Relaxed structures: ZrSSe

In a sheet of ZrSSe, one S atom in 12 was replaced by P or Sb. All runs used one cell of 36 atoms, in which the atoms and the in-plane lattice relaxed.

P substituting for S in a sheet of ZrSSe, 1 in 12, relaxed in r2SCAN (VASP):
36
Lattice="0 12.9463 0 -11.2118 -6.4732 0 0 0 16.1229" pbc="T T F"
Se -7.475 -2.162 6.526
Se -3.729 -2.153 6.534
Se -9.347 1.082 6.526
Se -5.602 1.08 6.526
Se -7.483 4.32 6.534
Se -3.737 4.311 6.526
Se 0 4.305 6.534
Se -5.61 7.554 6.526
Se -1.865 7.555 6.526
Se -9.34 -5.393 6.551
Se -1.871 1.08 6.551
Se 0 10.785 6.551
Zr -7.48 -4.319 8.171
Zr -9.348 -1.089 8.152
Zr -5.595 -1.078 8.152
Zr -1.826 -1.054 8.225
Zr 0 2.109 8.225
Zr -7.481 2.167 8.152
Zr -3.731 2.154 8.171
Zr -9.386 5.419 8.225
Zr -5.617 5.396 8.152
Zr -1.864 5.384 8.152
Zr -3.731 8.64 8.152
Zr 0 8.638 8.171
S -5.597 -3.232 9.538
S -7.475 0 9.529
S -5.615 3.242 9.538
S -3.737 6.473 9.529
S 0 6.463 9.538
S -9.32 -3.222 9.558
S -3.762 0.013 9.558
P 0 0 9.635
S -9.342 3.209 9.558
S -1.892 3.252 9.558
S -7.45 6.486 9.558
S -1.87 9.682 9.558

P substituting for S in a sheet of ZrSSe, 1 in 12, relaxed in PBEsol (Quantum ESPRESSO):
36
Lattice="0 12.7072 0 -11.0048 -6.3536 0 0 0 16.1229" pbc="T T F"
Se -9.169 -5.294 6.532
Se -7.336 -2.122 6.508
Se -3.654 -2.11 6.517
Se -9.174 1.061 6.508
Se -5.499 1.061 6.508
Se -1.835 1.06 6.532
Se -7.351 4.244 6.517
Se -3.668 4.232 6.508
Se 0 4.219 6.517
Se -5.506 7.415 6.508
Se -1.831 7.414 6.508
Se 0 10.588 6.532
Zr -7.34 -4.238 8.174
Zr -9.174 -1.072 8.157
Zr -5.489 -1.055 8.157
Zr -1.798 -1.038 8.225
Zr -7.346 2.127 8.157
Zr -3.665 2.116 8.174
Zr 0 2.076 8.225
Zr -9.207 5.316 8.225
Zr -5.515 5.299 8.157
Zr -1.831 5.281 8.157
Zr -3.658 8.481 8.157
Zr 0 8.475 8.174
S -7.337 0 9.544
S -3.668 6.354 9.544
S -9.146 -3.165 9.574
S -5.492 -3.171 9.552
S -3.691 0.015 9.574
S -9.172 3.15 9.574
S -5.512 3.183 9.552
S -1.858 3.189 9.574
S 0 6.342 9.552
S -7.314 6.368 9.574
S -1.833 9.503 9.574
P 0 0 9.651

Sb substituting for S in a sheet of ZrSSe, 1 in 12, relaxed in r2SCAN (VASP):
36
Lattice="0 12.9832 0 -11.2438 -6.4916 0 0 0 16.1229" pbc="T T F"
Se -9.372 -5.411 6.544
Se -7.498 -2.166 6.532
Se -3.767 -2.175 6.524
Se -9.371 1.085 6.532
Se -5.619 1.081 6.532
Se -1.872 1.081 6.544
Se -7.477 4.317 6.524
Se -3.746 4.325 6.532
Se 0 4.35 6.524
Se -5.625 7.573 6.532
Se -1.873 7.577 6.532
Se 0 10.822 6.544
Zr -1.892 -1.093 8.131
Zr 0 2.185 8.131
Zr -9.351 5.399 8.131
Zr -7.497 -4.328 8.167
Zr -9.366 -1.082 8.152
Zr -5.624 -1.079 8.152
Zr -7.498 2.161 8.152
Zr -3.747 2.163 8.167
Zr -5.62 5.413 8.152
Zr -1.878 5.409 8.152
Zr -3.746 8.652 8.152
Zr 0 8.657 8.167
S -9.357 -3.238 9.536
S -5.618 -3.243 9.532
S -7.496 0 9.536
S -3.761 0.007 9.536
S -9.369 3.231 9.536
S -5.626 3.248 9.532
S -1.887 3.254 9.536
S -7.482 6.498 9.536
S -3.748 6.492 9.536
S 0 6.487 9.532
S -1.875 9.722 9.536
Sb 0 0 10.082

Sb substituting for S in a sheet of ZrSSe, 1 in 12, relaxed in PBEsol (Quantum ESPRESSO):
36
Lattice="0 12.7335 0 -11.0275 -6.3668 0 0 0 16.1229" pbc="T T F"
Se -9.183 -5.302 6.511
Se -7.351 -2.12 6.518
Se -3.696 -2.134 6.506
Se -9.188 1.059 6.518
Se -5.516 1.061 6.518
Se -1.844 1.065 6.511
Se -7.331 4.233 6.506
Se -3.677 4.247 6.518
Se 0 4.268 6.506
Se -5.511 7.427 6.518
Se -1.84 7.426 6.518
Se 0 10.604 6.511
Zr -1.856 -1.071 8.121
Zr 0 2.143 8.121
Zr -9.172 5.295 8.121
Zr -7.35 -4.244 8.172
Zr -9.185 -1.067 8.163
Zr -5.511 -1.054 8.163
Zr -7.359 2.121 8.163
Zr -3.677 2.123 8.172
Zr -5.516 5.313 8.163
Zr -1.843 5.3 8.163
Zr -3.669 8.488 8.163
Zr 0 8.487 8.172
S -9.181 -3.187 9.553
S -5.509 -3.181 9.553
S -7.352 0 9.561
S -3.677 0.009 9.553
S -9.197 3.178 9.553
S -5.519 3.186 9.553
S -1.846 3.179 9.553
S -7.351 6.376 9.553
S -3.676 6.367 9.561
S 0 6.361 9.553
S -1.83 9.545 9.553
Sb 0 0 10.058
